Relaxed structures: Zn3S2Se

Biaxial strain was applied to Zn3S2Se in the (0001) plane. Positive strain is tensile. The atoms and the rest of the lattice relaxed, so that the only stress is the imposed one.

Zn3S2Se (P3m1), -1.5% biaxial strain in the (0001) plane, relaxed in PBEsol (GPAW):
{"group": "P3m1", "cell": {"a": 3.79, "c": 19.089}, "sites": [["S", "1a", 0, 0, 0.2088], ["S", "1b", "1/3", "2/3", 0.0469], ["S", "1b", "1/3", "2/3", 0.7088], ["S", "1c", "2/3", "1/3", 0.3706], ["Se", "1a", 0, 0, 0.5412], ["Se", "1c", "2/3", "1/3", 0.879], ["Zn", "1a", 0, 0, 0.3302], ["Zn", "1a", 0, 0, 0.6685], ["Zn", "1b", "1/3", "2/3", 0.1683], ["Zn", "1b", "1/3", "2/3", 0.8295], ["Zn", "1c", "2/3", "1/3", 0.0065], ["Zn", "1c", "2/3", "1/3", 0.4916]]}

Zn3S2Se (P3m1), -3% biaxial strain in the (0001) plane, relaxed in PBEsol (GPAW):
{"group": "P3m1", "cell": {"a": 3.733, "c": 19.283}, "sites": [["S", "1a", 0, 0, 0.2096], ["S", "1b", "1/3", "2/3", 0.0477], ["S", "1b", "1/3", "2/3", 0.7096], ["S", "1c", "2/3", "1/3", 0.3714], ["Se", "1a", 0, 0, 0.5421], ["Se", "1c", "2/3", "1/3", 0.8799], ["Zn", "1a", 0, 0, 0.3294], ["Zn", "1a", 0, 0, 0.6677], ["Zn", "1b", "1/3", "2/3", 0.1675], ["Zn", "1b", "1/3", "2/3", 0.8286], ["Zn", "1c", "2/3", "1/3", 0.0057], ["Zn", "1c", "2/3", "1/3", 0.4907]]}

Zn3S2Se (P3m1), -4.5% biaxial strain in the (0001) plane, relaxed in PBEsol (GPAW):
{"group": "P3m1", "cell": {"a": 3.675, "c": 19.482}, "sites": [["S", "1a", 0, 0, 0.2104], ["S", "1b", "1/3", "2/3", 0.0485], ["S", "1b", "1/3", "2/3", 0.7104], ["S", "1c", "2/3", "1/3", 0.3723], ["Se", "1a", 0, 0, 0.543], ["Se", "1c", "2/3", "1/3", 0.8809], ["Zn", "1a", 0, 0, 0.3285], ["Zn", "1a", 0, 0, 0.6668], ["Zn", "1b", "1/3", "2/3", 0.1667], ["Zn", "1b", "1/3", "2/3", 0.8278], ["Zn", "1c", "2/3", "1/3", 0.0048], ["Zn", "1c", "2/3", "1/3", 0.4898]]}

Zn3S2Se (P3m1), -4.5% biaxial strain in the (0001) plane, other dimensions held, relaxed in PBEsol (GPAW):
{"group": "P3m1", "cell": {"a": 3.675, "c": 18.905}, "sites": [["S", "1a", 0, 0, 0.2095], ["S", "1b", "1/3", "2/3", 0.0477], ["S", "1b", "1/3", "2/3", 0.7095], ["S", "1c", "2/3", "1/3", 0.3712], ["Se", "1a", 0, 0, 0.5424], ["Se", "1c", "2/3", "1/3", 0.8803], ["Zn", "1a", 0, 0, 0.3293], ["Zn", "1a", 0, 0, 0.6678], ["Zn", "1b", "1/3", "2/3", 0.1676], ["Zn", "1b", "1/3", "2/3", 0.8285], ["Zn", "1c", "2/3", "1/3", 0.0059], ["Zn", "1c", "2/3", "1/3", 0.4904]]}
